Relaxed structures: Ir3Co4

Hydrostatic pressure was applied to Ir3Co4. The atoms and the lattice relaxed at each pressure.

Ir3Co4 (Immm), spin-polarized, relaxed in BEEF-vdW (VASP) (doubtful):
{"group": "Immm", "cell": {"a": 2.648, "b": 3.61, "c": 18.378}, "sites": [["Co", "4i", 0, 0, 0.2848], ["Co", "4i", 0, 0, 0.4284], ["Ir", "2a", 0, 0, 0], ["Ir", "4i", 0, 0, 0.145]]}

Ir3Co4 (Immm), at 3 GPa, spin-polarized, relaxed in PBEsol (VASP):
{"group": "Immm", "cell": {"a": 2.599, "b": 3.531, "c": 17.964}, "sites": [["Co", "4i", 0, 0, 0.285], ["Co", "4i", 0, 0, 0.428], ["Ir", "2a", 0, 0, 0], ["Ir", "4i", 0, 0, 0.1458]]}

Ir3Co4 (Immm), at 3 GPa, spin-polarized, relaxed in BEEF-vdW (VASP) (doubtful):
{"group": "Immm", "cell": {"a": 2.638, "b": 3.593, "c": 18.303}, "sites": [["Co", "4i", 0, 0, 0.2847], ["Co", "4i", 0, 0, 0.4283], ["Ir", "2a", 0, 0, 0], ["Ir", "4i", 0, 0, 0.1451]]}

Ir3Co4 (Immm), at 6 GPa, spin-polarized, relaxed in PBEsol (VASP):
{"group": "Immm", "cell": {"a": 2.592, "b": 3.519, "c": 17.909}, "sites": [["Co", "4i", 0, 0, 0.285], ["Co", "4i", 0, 0, 0.4279], ["Ir", "2a", 0, 0, 0], ["Ir", "4i", 0, 0, 0.1459]]}

Ir3Co4 (Immm), at 6 GPa, spin-polarized, relaxed in BEEF-vdW (VASP) (doubtful):
{"group": "Immm", "cell": {"a": 2.629, "b": 3.577, "c": 18.234}, "sites": [["Co", "4i", 0, 0, 0.2847], ["Co", "4i", 0, 0, 0.4282], ["Ir", "2a", 0, 0, 0], ["Ir", "4i", 0, 0, 0.1452]]}

Ir3Co4 (Immm), at 9 GPa, spin-polarized, relaxed in PBEsol (VASP):
{"group": "Immm", "cell": {"a": 2.585, "b": 3.507, "c": 17.857}, "sites": [["Co", "4i", 0, 0, 0.2849], ["Co", "4i", 0, 0, 0.4279], ["Ir", "2a", 0, 0, 0], ["Ir", "4i", 0, 0, 0.146]]}

Ir3Co4 (Immm), at 9 GPa, spin-polarized, relaxed in BEEF-vdW (VASP) (doubtful):
{"group": "Immm", "cell": {"a": 2.621, "b": 3.562, "c": 18.17}, "sites": [["Co", "4i", 0, 0, 0.2846], ["Co", "4i", 0, 0, 0.4282], ["Ir", "2a", 0, 0, 0], ["Ir", "4i", 0, 0, 0.1453]]}
